Relaxed structures: VPtSe4

Biaxial strain was applied to VPtSe4 in the (100) plane. Positive strain is tensile. Indices refer to the conventional cell of the ordered crystal (C2/m). On the hexagonal axes of the simpler crystal in which V and Pt aren't told apart, (100) is of the type {0001}. The atoms and the rest of the lattice relaxed, so that the only stress is the imposed one.

VPtSe4 (C2/m), -1.2% biaxial strain in the (100) plane, spin-polarized, relaxed in PBE+D3(BJ) (VASP):
{"group": "C2/m", "cell": {"a": 12.495, "b": 3.513, "c": 6.221, "beta": 119.63}, "sites": [["Pt", "2a", 0, 0, 0], ["Se", "4i", 0.133, 0, 0.7976], ["Se", "4i", 0.1331, 0.5, 0.3042], ["V", "2d", 0, 0.5, 0.5]]}

VPtSe4 (C2/m), +1.2% biaxial strain in the (100) plane, spin-polarized, relaxed in PBE+D3(BJ) (VASP):
{"group": "C2/m", "cell": {"a": 12.312, "b": 3.598, "c": 6.373, "beta": 120.79}, "sites": [["Pt", "2a", 0, 0, 0], ["Se", "4i", 0.1316, 0.5, 0.3013], ["Se", "4i", 0.1323, 0, 0.7973], ["V", "2d", 0, 0.5, 0.5]]}

VPtSe4 (C2/m), +2.4% biaxial strain in the (100) plane, spin-polarized, relaxed in PBE+D3(BJ) (VASP):
{"group": "C2/m", "cell": {"a": 12.232, "b": 3.641, "c": 6.448, "beta": 121.36}, "sites": [["Pt", "2a", 0, 0, 0], ["Se", "4i", 0.1308, 0.5, 0.2997], ["Se", "4i", 0.1317, 0, 0.7971], ["V", "2d", 0, 0.5, 0.5]]}

VPtSe4 (C2/m), +2.4% biaxial strain in the (100) plane, other dimensions held, spin-polarized, relaxed in PBE+D3(BJ) (VASP):
{"group": "C2/m", "cell": {"a": 12.473, "b": 3.641, "c": 6.448, "beta": 120.8}, "sites": [["Pt", "2a", 0, 0, 0], ["Se", "4i", 0.1282, 0.5, 0.2971], ["Se", "4i", 0.1294, 0, 0.7956], ["V", "2d", 0, 0.5, 0.5]]}
